Relaxed structures: BeTe

In BeTe, one Te atom in 18 was replaced by As, Br or Bi. All runs used one cell of 36 atoms, in which the atoms and the lattice relaxed.

BeTe (P63mc), relaxed in PBEsol:
{"group": "P6_3mc", "cell": {"a": 3.948, "c": 6.52}, "sites": [["Be", "2b", "1/3", "2/3", 0.5008], ["Te", "2b", "1/3", "2/3", 0.8742]]}

As substituting for Te in BeTe (P63mc), 1 in 18, relaxed in PBEsol:
{"group": "R3m", "cell": {"a": 11.754, "c": 19.52}, "sites": [["As", "3a", 0, 0, 0.4018], ["Be", "3a", 0, 0, 0.2883], ["Be", "3a", 0, 0, 0.612], ["Be", "3a", 0, 0, 0.9447], ["Be", "9b", 0.1022, 0.2045, 0.442], ["Be", "9b", 0.1102, 0.5551, 0.4447], ["Be", "9b", 0.1109, 0.5554, 0.7788], ["Be", "18c", 0.001, 0.3342, 0.2783], ["Te", "3a", 0, 0, 0.0688], ["Te", "3a", 0, 0, 0.7359], ["Te", "9b", 0.11, 0.2199, 0.2365], ["Te", "9b", 0.1104, 0.2209, 0.5676], ["Te", "9b", 0.1108, 0.5554, 0.5688], ["Te", "18c", 0.0003, 0.3312, 0.4023]]}

Bi substituting for Te in BeTe (P63mc), 1 in 18, relaxed in PBEsol:
{"group": "R3m", "cell": {"a": 11.82, "c": 19.669}, "sites": [["Be", "3a", 0, 0, 0.2758], ["Be", "3a", 0, 0, 0.6118], ["Be", "3a", 0, 0, 0.9448], ["Be", "9b", 0.1082, 0.5541, 0.1139], ["Be", "9b", 0.1101, 0.5551, 0.7777], ["Be", "9b", 0.1108, 0.5554, 0.445], ["Be", "18c", 0.0004, 0.3327, 0.2784], ["Bi", "3a", 0, 0, 0.4], ["Te", "3a", 0, 0, 0.0688], ["Te", "3a", 0, 0, 0.7358], ["Te", "9b", 0.1101, 0.5551, 0.2367], ["Te", "9b", 0.1104, 0.5552, 0.901], ["Te", "9b", 0.1109, 0.5554, 0.5689], ["Te", "18c", 0.0004, 0.3329, 0.4022]]}
